Orthorhombic V3NiO4F4 from first principles

The starting structure is that of VOF (Ama2), with the V on one of its sites replaced by Ni.

Method
VASP relaxed the atoms and the lattice in PBE+U, with PBE PAW potentials (O, F, V_pv, Ni_pv), a 520 eV cutoff, Gaussian smearing of 0.05 eV, U = 3.25 eV on V d, U = 6.2 eV on Ni d and 2×5×5 k-points along the computed cell's own vectors. r2SCAN was run once at that geometry, with no U, from the same starting spins. The spins are collinear and spin–orbit coupling is left out, so no moment has an orbital part. An atom's moment is the part within a sphere round it, so the atoms' moments needn't add up to the cell's. In a test, such moments on V to Ni lay typically 0.2 to 0.4 μB from measured ordered moments. In a test, a search of spin orders like the one below ended with antiparallel spins for three in four known antiferromagnets, and with parallel ones for seven in eight ferromagnets.

Computing times, on virtual CPUs of a shared server
Method | k-points | Work | Runs | Total CPU time
PBE+U (VASP) | 2×5×5 | 1 cell of 24 atoms, relaxed | 10 | 38 h
r2SCAN (VASP) | 2×5×5 | 1 cell of 24 atoms, fixed geometry | 1 | 2.8 h
A total includes any relaxation, mostly from another method's geometry, and further runs for band edges, spin states, other properties or references, whose cells and meshes can differ.

The PBE+U formation energy is against the pure elements, each relaxed by the same method but with no U on V or Ni. It includes the fitted corrections of Wang et al. (2021) that the Materials Project uses: −0.687 eV for each O, −0.462 eV for each F, −1.700 eV for each V and −2.541 eV for each Ni. In a test on known compounds, such values lay typically 0.05 eV per atom from measured enthalpies, and over 0.18 in one case of ten. It doesn't show whether the crystal is stable against other compounds.

Results
Property | Method and value
Net spin moment of the 24-atom cell | PBE+U gives 2.00 μB, r2SCAN gives 1.99 μB
Formation energy | PBE+U gives −2.603 eV/atom
Volume | PBE+U gives 11.39 Å³ per atom

In PBE+U the state given has antiparallel spins that don't cancel, and a gap at the computed k-points. Its spins started with sizes of 3 μB on V and 3 μB on Ni. The crystal was first relaxed from a start with parallel spins, and two other patterns of signs were then tried at that geometry. The lower lay 2 meV per atom of Ni or V below the first state, so it was relaxed in its turn and is the one given. The first had parallel spins, with a net moment of 14.00 μB for this cell. So small a difference leaves the true order open. The relaxation kept the symmetry of the atoms and their starting spins. Any distortions of under 0.02 Å were then averaged out.

Structure
The crystal is orthorhombic (Ama2). Its 24-atom cell in fractional coordinates:
a, b, c = 12.336, 4.708, 4.708 Å; α, β, γ = 89.64°, 90°, 90°
O 0.6318 0.189 0.8177
O 0.8682 0.189 0.8177
O 0.25 0.7001 0.6918
O 0.75 0.6918 0.7001
O 0.5 0.3199 0.3199
O 0 0.3199 0.3199
O 0.3682 0.8177 0.189
O 0.1318 0.8177 0.189
F 0.3686 0.2096 0.7953
F 0.1314 0.2096 0.7953
F 0.5 0.707 0.707
F 0 0.707 0.707
F 0.25 0.3041 0.2705
F 0.75 0.2705 0.3041
F 0.8686 0.7953 0.2096
F 0.6314 0.7953 0.2096
V 0.25 0.9436 0.9821
V 0.75 0.9821 0.9436
V 0.3775 0.5169 0.4735
V 0.8775 0.4735 0.5169
V 0.6225 0.4735 0.5169
V 0.1225 0.5169 0.4735
Ni 0.5 0.0248 0.0248
Ni 0 0.0248 0.0248

Spin moments in μB, in the same order of atoms:
PBE+U: 0.02 0.07 0.05 0.05 0.04 0.04 0.07 0.02 0.02 0.02 0.02 0.02 0.00 0.00 0.02 0.02 −1.03 −1.03 −1.89 −1.89 1.89 1.89 1.80 1.80
r2SCAN: 0.03 0.10 0.06 0.06 0.07 0.07 0.10 0.03 0.03 0.02 0.02 0.02 0.00 0.00 0.03 0.02 −1.03 −1.03 −1.82 −1.82 1.84 1.84 1.69 1.69